Relaxed structures: CsNbF6

A uniaxial stress strained CsNbF6 along [0001]. Positive strain is tensile. The atoms and the rest of the lattice relaxed, so that the only stress is the imposed one.

CsNbF6 (R-3), relaxed in PBEsol (Quantum ESPRESSO):
{"group": "R-3", "cell": {"a": 7.974, "c": 8.136}, "sites": [["Cs", "3a", 0, 0, 0], ["F", "18f", 0.0725, 0.2191, 0.6375], ["Nb", "3b", 0, 0, 0.5]]}

CsNbF6 (R-3), relaxed in optB88-vdW (CP2K):
{"group": "R-3", "cell": {"a": 7.813, "c": 7.976}, "sites": [["Cs", "3a", 0, 0, 0], ["F", "18f", 0.0479, 0.2182, 0.6419], ["Nb", "3b", 0, 0, 0.5]]}

CsNbF6 (R-3), -0.5% uniaxial strain along [0001], relaxed in PBEsol (Quantum ESPRESSO):
{"group": "R-3", "cell": {"a": 7.985, "c": 8.093}, "sites": [["Cs", "3a", 0, 0, 0], ["F", "18f", 0.0738, 0.2191, 0.6383], ["Nb", "3b", 0, 0, 0.5]]}

CsNbF6 (R-3), -0.5% uniaxial strain along [0001], relaxed in optB88-vdW (CP2K):
{"group": "R-3", "cell": {"a": 7.816, "c": 7.939}, "sites": [["Cs", "3a", 0, 0, 0], ["F", "18f", 0.0476, 0.218, 0.6424], ["Nb", "3b", 0, 0, 0.5]]}

CsNbF6 (R-3), -1% uniaxial strain along [0001], relaxed in PBEsol (Quantum ESPRESSO):
{"group": "R-3", "cell": {"a": 7.991, "c": 8.052}, "sites": [["Cs", "3a", 0, 0, 0], ["F", "18f", 0.0736, 0.2189, 0.6389], ["Nb", "3b", 0, 0, 0.5]]}

CsNbF6 (R-3), -1% uniaxial strain along [0001], relaxed in optB88-vdW (CP2K):
{"group": "R-3", "cell": {"a": 7.768, "c": 7.899}, "sites": [["Cs", "3a", 0, 0, 0], ["F", "18f", 0.0377, 0.2166, 0.6426], ["Nb", "3b", 0, 0, 0.5]]}

CsNbF6 (R-3), -1.5% uniaxial strain along [0001], relaxed in PBEsol (Quantum ESPRESSO) (doubtful):
{"group": "R-3", "cell": {"a": 7.996, "c": 8.012}, "sites": [["Cs", "3a", 0, 0, 0], ["F", "18f", 0.0734, 0.2187, 0.6396], ["Nb", "3b", 0, 0, 0.5]]}

CsNbF6 (R-3), -1.5% uniaxial strain along [0001], relaxed in optB88-vdW (CP2K):
{"group": "R-3", "cell": {"a": 7.818, "c": 7.859}, "sites": [["Cs", "3a", 0, 0, 0], ["F", "18f", 0.0465, 0.2178, 0.6436], ["Nb", "3b", 0, 0, 0.5]]}

CsNbF6 (R-3), -1.5% uniaxial strain along [0001], other dimensions held, relaxed in PBEsol (Quantum ESPRESSO):
{"group": "R-3", "cell": {"a": 7.966, "c": 8.012}, "sites": [["Cs", "3a", 0, 0, 0], ["F", "18f", 0.0672, 0.2182, 0.6396], ["Nb", "3b", 0, 0, 0.5]]}

CsNbF6 (R-3), -1.5% uniaxial strain along [0001], other dimensions held, relaxed in optB88-vdW (CP2K):
{"group": "R-3", "cell": {"a": 7.761, "c": 7.859}, "sites": [["Cs", "3a", 0, 0, 0], ["F", "18f", 0.0417, 0.2176, 0.644], ["Nb", "3b", 0, 0, 0.5]]}
